Relaxed structures: SnGeSiN4

In SnGeSiN4, every Sn atom was replaced by Zr or Hf. Each began in the structure of SnGeSiN4, and the atoms and the lattice relaxed within its symmetry.

HfGeSiN4 (Cm), unstable to distortion according to a learned potential, relaxed in PBEsol:
{"group": "Cm", "cell": {"a": 10.342, "b": 5.949, "c": 5.873, "beta": 123.99}, "sites": [["Ge", "2a", 0.3908, 0.5, 0.6175], ["Ge", "2a", 0.4965, 0, 0.493], ["Hf", "4b", 0.1179, 0.2453, 0.1414], ["N", "2a", 0.1256, 0, 0.8729], ["N", "2a", 0.1262, 0.5, 0.8794], ["N", "2a", 0.1367, 0.5, 0.3932], ["N", "2a", 0.1618, 0, 0.4178], ["N", "4b", 0.3686, 0.2704, 0.8811], ["N", "4b", 0.3753, 0.2831, 0.3507], ["Si", "2a", 0.2531, 0, 0.7649], ["Si", "2a", 0.3359, 0.5, 0.0648]]}
